Relaxed structures: CsYSn2O6

In CsYSn2O6, every Cs atom was replaced by K, Rb or Tl. Each began in the structure of CsYSn2O6, and the atoms and the lattice relaxed within its symmetry.

RbYSn2O6 (I-42m), held on the lattice of CsYSn2O6, relaxed in PBEsol (VASP):
{"group": "I-42m", "cell": {"a": 5.683, "c": 8.354}, "sites": [["O", "4c", 0, 0.5, 0], ["O", "8i", 0.1829, 0.1829, 0.2879], ["Rb", "2a", 0, 0, 0], ["Sn", "4d", 0, 0.5, 0.25], ["Y", "2b", 0, 0, 0.5]]}
